Relaxed structures: TiAl2

In TiAl2, one Al atom in 24 (site 1 of 3) was replaced by V, Mo or Ru. All runs used one cell of 36 atoms, in which the atoms and the lattice relaxed.

V substituting for Al (site 1 of 3) in TiAl2 (Cmmm), 1 in 24, spin-polarized, relaxed in r2SCAN:
{"group": "Cmmm", "cell": {"a": 11.77, "b": 12.007, "c": 7.998}, "sites": [["Al", "2d", 0, 0, 0.5], ["Al", "4g", 0.1645, 0.5, 0], ["Al", "4h", 0.1664, 0.5, 0.5], ["Al", "4l", 0, 0.5, 0.25], ["Al", "8n", 0, 0.168, 0.2479], ["Al", "8o", 0.1637, 0, 0.2467], ["Al", "16r", 0.1662, 0.3274, 0.2508], ["Ti", "4i", 0, 0.3413, 0], ["Ti", "4j", 0, 0.3416, 0.5], ["Ti", "8p", 0.1686, 0.1563, 0], ["Ti", "8q", 0.1676, 0.1565, 0.5], ["V", "2a", 0, 0, 0]]}

V substituting for Al (site 1 of 3) in TiAl2 (Cmmm), 1 in 24, spin-polarized, relaxed in PBEsol:
{"group": "Cmmm", "cell": {"a": 11.72, "b": 11.955, "c": 7.971}, "sites": [["Al", "2d", 0, 0, 0.5], ["Al", "4g", 0.1643, 0.5, 0], ["Al", "4h", 0.1667, 0.5, 0.5], ["Al", "4l", 0, 0.5, 0.2501], ["Al", "8n", 0, 0.167, 0.2471], ["Al", "8o", 0.1623, 0, 0.2462], ["Al", "16r", 0.1661, 0.3271, 0.2508], ["Ti", "4i", 0, 0.341, 0], ["Ti", "4j", 0, 0.3412, 0.5], ["Ti", "8p", 0.1683, 0.1559, 0], ["Ti", "8q", 0.1676, 0.1566, 0.5], ["V", "2a", 0, 0, 0]]}

V substituting for Al (site 1 of 3) in TiAl2 (Cmmm), 1 in 24, spin-polarized, relaxed in r2SCAN+rVV10:
{"group": "Cmmm", "cell": {"a": 11.753, "b": 11.987, "c": 7.984}, "sites": [["Al", "2d", 0, 0, 0.5], ["Al", "4g", 0.1646, 0.5, 0], ["Al", "4h", 0.1665, 0.5, 0.5], ["Al", "4l", 0, 0.5, 0.25], ["Al", "8n", 0, 0.168, 0.2479], ["Al", "8o", 0.1637, 0, 0.2467], ["Al", "16r", 0.1662, 0.3274, 0.2508], ["Ti", "4i", 0, 0.3413, 0], ["Ti", "4j", 0, 0.3415, 0.5], ["Ti", "8p", 0.1685, 0.1564, 0], ["Ti", "8q", 0.1676, 0.1566, 0.5], ["V", "2a", 0, 0, 0]]}

Mo substituting for Al (site 1 of 3) in TiAl2 (Cmmm), 1 in 24, relaxed in r2SCAN:
{"group": "Cmmm", "cell": {"a": 11.778, "b": 11.976, "c": 8.032}, "sites": [["Al", "2d", 0, 0, 0.5], ["Al", "4g", 0.1635, 0.5, 0], ["Al", "4h", 0.166, 0.5, 0.5], ["Al", "4l", 0, 0.5, 0.2497], ["Al", "8n", 0, 0.1664, 0.2485], ["Al", "8o", 0.1631, 0, 0.2474], ["Al", "16r", 0.166, 0.3271, 0.2508], ["Mo", "2a", 0, 0, 0], ["Ti", "4i", 0, 0.34, 0], ["Ti", "4j", 0, 0.3409, 0.5], ["Ti", "8p", 0.1696, 0.1564, 0], ["Ti", "8q", 0.1678, 0.1566, 0.5]]}

Mo substituting for Al (site 1 of 3) in TiAl2 (Cmmm), 1 in 24, relaxed in PBEsol:
{"group": "Cmmm", "cell": {"a": 11.74, "b": 11.947, "c": 7.991}, "sites": [["Al", "2d", 0, 0, 0.5], ["Al", "4g", 0.1635, 0.5, 0], ["Al", "4h", 0.1661, 0.5, 0.5], ["Al", "4l", 0, 0.5, 0.2499], ["Al", "8n", 0, 0.1667, 0.2482], ["Al", "8o", 0.1631, 0, 0.2473], ["Al", "16r", 0.1659, 0.3268, 0.2507], ["Mo", "2a", 0, 0, 0], ["Ti", "4i", 0, 0.3402, 0], ["Ti", "4j", 0, 0.341, 0.5], ["Ti", "8p", 0.1694, 0.1561, 0], ["Ti", "8q", 0.1678, 0.1566, 0.5]]}

Mo substituting for Al (site 1 of 3) in TiAl2 (Cmmm), 1 in 24, relaxed in r2SCAN+rVV10:
{"group": "Cmmm", "cell": {"a": 11.76, "b": 11.956, "c": 8.019}, "sites": [["Al", "2d", 0, 0, 0.5], ["Al", "4g", 0.1636, 0.5, 0], ["Al", "4h", 0.1661, 0.5, 0.5], ["Al", "4l", 0, 0.5, 0.2497], ["Al", "8n", 0, 0.1664, 0.2486], ["Al", "8o", 0.1632, 0, 0.2475], ["Al", "16r", 0.166, 0.3272, 0.2508], ["Mo", "2a", 0, 0, 0], ["Ti", "4i", 0, 0.3399, 0], ["Ti", "4j", 0, 0.3409, 0.5], ["Ti", "8p", 0.1695, 0.1565, 0], ["Ti", "8q", 0.1678, 0.1567, 0.5]]}

Ru substituting for Al (site 1 of 3) in TiAl2 (Cmmm), 1 in 24, relaxed in r2SCAN:
{"group": "Cmmm", "cell": {"a": 11.735, "b": 12.031, "c": 7.968}, "sites": [["Al", "2d", 0, 0, 0.5], ["Al", "4g", 0.1658, 0.5, 0], ["Al", "4h", 0.1677, 0.5, 0.5], ["Al", "4l", 0, 0.5, 0.2504], ["Al", "8n", 0, 0.1668, 0.2448], ["Al", "8o", 0.1604, 0, 0.2437], ["Al", "16r", 0.1665, 0.3272, 0.2499], ["Ru", "2a", 0, 0, 0], ["Ti", "4i", 0, 0.3431, 0], ["Ti", "4j", 0, 0.3414, 0.5], ["Ti", "8p", 0.1687, 0.1593, 0], ["Ti", "8q", 0.1661, 0.1564, 0.5]]}

Ru substituting for Al (site 1 of 3) in TiAl2 (Cmmm), 1 in 24, relaxed in PBEsol:
{"group": "Cmmm", "cell": {"a": 11.697, "b": 12.01, "c": 7.923}, "sites": [["Al", "2d", 0, 0, 0.5], ["Al", "4g", 0.1659, 0.5, 0], ["Al", "4h", 0.1678, 0.5, 0.5], ["Al", "4l", 0, 0.5, 0.2507], ["Al", "8n", 0, 0.1671, 0.2441], ["Al", "8o", 0.1603, 0, 0.2433], ["Al", "16r", 0.1664, 0.327, 0.25], ["Ru", "2a", 0, 0, 0], ["Ti", "4i", 0, 0.3434, 0], ["Ti", "4j", 0, 0.3414, 0.5], ["Ti", "8p", 0.1688, 0.1595, 0], ["Ti", "8q", 0.1659, 0.1563, 0.5]]}

Ru substituting for Al (site 1 of 3) in TiAl2 (Cmmm), 1 in 24, relaxed in r2SCAN+rVV10:
{"group": "Cmmm", "cell": {"a": 11.718, "b": 12.01, "c": 7.954}, "sites": [["Al", "2d", 0, 0, 0.5], ["Al", "4g", 0.1659, 0.5, 0], ["Al", "4h", 0.1677, 0.5, 0.5], ["Al", "4l", 0, 0.5, 0.2504], ["Al", "8n", 0, 0.1669, 0.2448], ["Al", "8o", 0.1605, 0, 0.2438], ["Al", "16r", 0.1665, 0.3273, 0.2499], ["Ru", "2a", 0, 0, 0], ["Ti", "4i", 0, 0.343, 0], ["Ti", "4j", 0, 0.3414, 0.5], ["Ti", "8p", 0.1687, 0.1594, 0], ["Ti", "8q", 0.1661, 0.1564, 0.5]]}
